Relaxed structures: Hf4Ni7Ge6

In Hf4Ni7Ge6, a fraction x of the Hf atoms was replaced by Zr. Every composition used one cell of 17 atoms with 4 of these sites, and the atoms and the lattice relaxed.

HfZr3Ni7Ge6 (R-3m), relaxed in PBE (Quantum ESPRESSO):
{"group": "R-3m", "cell": {"a": 11.191, "c": 6.926}, "sites": [["Ge", "18h", 0.1057, 0.2114, 0.2092], ["Hf", "3b", 0, 0, 0.5], ["Ni", "3a", 0, 0, 0], ["Ni", "18g", 0, 0.2466, 0.5], ["Zr", "9d", 0, 0.5, 0.5]]}
